Crystal record: GaScAl2N4 (I-4m2)

GaScAl2N4 was derived from YScAl2N4 (I-4m2; itself made from ScN by substitution) by replacing Y by Ga.

HSE06: hybrid DFT (VASP), gave the structure
r2SCAN: meta-GGA DFT (VASP), relaxed for itself
RPA@r2SCAN: random-phase approximation (VASP), at the HSE06 geometry

Computing times, on virtual CPUs of a shared Intel Xeon server
Method | k-points | One run
HSE06 (VASP) | 4×4×4 | not given
r2SCAN (VASP) | 8×8×8 | not given
v2-sregTM (VASP) | 8×8×8 | not given
SCAN (GPAW) | 8×8×8 | 8.7 min on 2 CPUs
M11 (VASP) | 4×4×4 | not given
RPA@r2SCAN (VASP) | n/a | not given
HSE06+BSE (VASP) | 9×9×9 | not given
One run is the wall time to compute the 8-atom cell from scratch, at fixed geometry with those k-points, plus any analysis of its bands, orbitals and charges, which differs between methods. Semilocal runs correct the energies, forces and stresses of HSE06 (VASP) for a coarse k-mesh, and a single run's time leaves them out. The time of a method with +BSE in its name includes its semilocal bands and screening, but not the run whose gap it borrows. The RPA's time for a cell covers about twenty starts of its program, on the primitive cell and several k-meshes, which count as one run.

The RPA's numerical error is about 5 meV per atom in a crystal with a clear gap and 15 in one without, or at times three times that, so it doesn't resolve smaller differences. The HSE06 k-mesh is coarse, which can put its gap about 0.05 eV off.

The crystal is tetragonal (I-4m2). Its primitive cell in extended XYZ format, in Å:
8
Lattice="-2.1296 2.1296 4.1423 2.1296 -2.1296 4.1423 2.1296 2.1296 -4.1423" pbc="T T T"
N 0 0 2.185
N 0 2.13 4.08
N 0 0 6.1
N 0 2.13 0.062
Al 0 2.13 2.071
Al 0 0 4.142
Sc 0 0 0
Ga 2.13 0 2.071

Band gap (eV): HSE06 gives 2.69, r2SCAN gives 1.90
Formation energy (eV/atom): HSE06 gives −1.153, r2SCAN gives −1.252, RPA@r2SCAN gives −1.193
Volume per atom (Å³): HSE06 gives 9.39, r2SCAN gives 9.45
Harmonic-mean electron mass (m_e): HSE06 gives 0.309, r2SCAN gives 0.324
Harmonic-mean hole mass (m_e): HSE06 gives 0.44, r2SCAN gives 0.45

In HSE06 the gap is indirect; the valence edge is mainly N p; the conduction edge is mainly Ga s and Al s. M11 typically makes a semiconductor's gap 4.2 eV too wide. The hybrid M11 in the program VASP disagrees on the band gap, giving 8.05 eV. Excitons were added by the Bethe-Salpeter equation (HSE06+BSE, in VASP), on r2SCAN bands moved rigidly to the gap of HSE06. The equation's k-mesh and limited bands can put its refractive index 5% off, or 10% near the absorption edge. HSE06's gap is often 1 to 3 eV too narrow in a wide-gap crystal, and about 1 eV in a thin film, which puts the excitons too low by as much, and an index up to 15% too high. In HSE06+BSE, the mean refractive index at 589 nm is 2.62.

At 0 K, the machine-learned potential MACE-MPA-0 finds no imaginary vibration in a supercell of 64 atoms.